Computed properties of SrFeSn2Ge (I4mm)

This crystal was built from SrNiSn2Ge (I4mm) by replacing Ni by Fe.

Our DFT code relaxed the cell in r2SCAN, with our DFT code's soft PAW datasets, plane waves to 500 eV, Gaussian smearing of 0.1 eV. That geometry also served for PBEsol+SOC (VASP). A copy was also relaxed with PBEsol (our DFT code).

Computing times, on virtual CPUs of a shared Intel Xeon server
Method | k-points | One run
r2SCAN (our DFT code) | 9×9×9 | 2.2 min on 2 CPUs
PBEsol (our DFT code) | 9×9×9 | 2.9 min on 1 CPU
PBEsol+SOC (VASP) | 9×9×9 | not given
r2SCAN+rVV10 (our DFT code) | 9×9×9 | 1.8 min on 1 CPU
PBEsol+DMFT (w2dynamics) | 10×10×10 | not given
One run is the wall time to compute the 5-atom cell from scratch, at fixed geometry with those k-points, plus any analysis of its bands, orbitals and charges, which differs between methods. DMFT's k-points and times are for primitive cells, which can have fewer atoms, and one run covers its bands and all the iterations of its loop.

r2SCAN tends to overstate a metal's moments. The density of states is a broadened average over interpolated bands, and can be 20% or more from the value at the Fermi level itself. Bulk SrFeSn2Ge was computed with parallel spins. At its relaxed geometry under PBEsol, the lower of two antiparallel starts ends within 15 meV per magnetic atom, so the true order is left open. That test may not hold for r2SCAN, which finds much larger moments.

The crystal is tetragonal, I4mm (No. 107), with a = 4.701 Å, c = 10.728 Å. Its sites are Fe 2a (0, 0, 0.6493); Ge 2a (0, 0, 0.4332); Sr 2a (0, 0, 0.9915); Sn 4b (0, 1/2, 0.2491).

Property | Method and value
Formation energy (eV/atom) | r2SCAN gives −0.201, PBEsol gives −0.313
Spin moment per atom (μB) | r2SCAN gives 0.36, PBEsol gives 0.14, PBEsol+SOC gives 0.26
Volume per atom (Å³) | r2SCAN gives 23.71, PBEsol gives 22.33
Bulk modulus (GPa) | r2SCAN gives 55, PBEsol gives 65
Density of states at E_F (states/eV per atom) | r2SCAN gives 0.56, PBEsol gives 0.81, PBEsol+SOC gives 0.77
Shear modulus (GPa) | r2SCAN gives 24, PBEsol gives 26

It has no band gap in r2SCAN, and the states at the Fermi level are mainly Fe d and Sn p. Local-orbital PBEsol in the program CP2K has no result, as it didn't converge within the allowed steps. Dynamical mean-field theory (PBEsol+DMFT in w2dynamics; U = 6.6 eV and J = 0.82 eV on Fe d) describes the paramagnet at 600 K. Such results depend on U and J. The paramagnet is a Fermi liquid. It has a mass enhancement of 1.7 and unscreened d moments of up to 1.0 μB.

At 0 K, PBEsol finds no imaginary vibration at the zone centre.